Crystal record: CoPO4 (P3121)

CoPO4 was derived from FePO4 (P3121) by replacing Fe by Co.

How was it computed?
The DFT code relaxed the cell in PBE, with the DFT code's soft PAW datasets, plane waves to 420 eV, Gaussian smearing of 0.1 eV. That geometry also served for r2SCAN. A copy was also relaxed with the machine-learned potential PET-OMat-S.

Computing times, on virtual CPUs of a shared Intel Xeon (Granite Rapids) server
Method | k-points | One run
PBE | 7×7×3 | 2.8 min on 2 CPUs
r2SCAN | 7×7×3 | 5.2 min on 2 CPUs
HSE03 | 4×4×2 | 6.3 min on 4 CPUs
PET-OMat-S | n/a | under 1 s on 1 CPU
One run is the wall time to compute the 18-atom cell from scratch, at fixed geometry with those k-points, plus any analysis of its bands, orbitals and charges, which differs between methods.

The formation energy's elemental references include orthorhombic P. Bulk CoPO4 was computed with parallel spins. At its relaxed geometry under PBE, one antiparallel start ends within 15 meV per magnetic atom, so the true order is left open.

What does the calculation predict?
Method | Band gap (eV) | Formation energy (eV/atom) | Spin moment per atom (μB) | Volume per atom (Å³)
PBE | 0.00 | −1.587 | 0.67 | 14.48
PET-OMat-S | n/a | n/a | n/a | 14.18
r2SCAN | 0.37 | n/a | 0.67 | n/a

It has no band gap in PBE, and the states at the Fermi level are mainly Co d and O p.

What is known of its stability?
At 0 K, PET-OMat-S finds no imaginary vibration in a supercell of 72 atoms.

Where are the atoms?
The crystal is trigonal (P3121). Its primitive cell in extended XYZ format, in Å:
18
Lattice="5.1588 0 0 -2.5794 4.4677 0 0 0 11.3101" pbc="T T T"
O 0.234 1.885 1.377
O 0.83 3.728 5.147
O -1.064 3.323 8.917
O 2.813 2.583 6.163
O 3.409 0.74 2.393
O 1.516 1.145 9.933
O 1.328 1.343 4.489
O 3.331 0.479 8.259
O 3.079 2.645 0.719
O -1.251 3.124 3.051
O 0.752 3.989 10.591
O 0.499 1.822 6.821
P 1.368 2.369 5.655
P -1.212 2.099 1.885
P 2.424 0 9.425
Co 1.383 2.395 0
Co -1.197 2.073 7.54
Co 2.393 0 3.77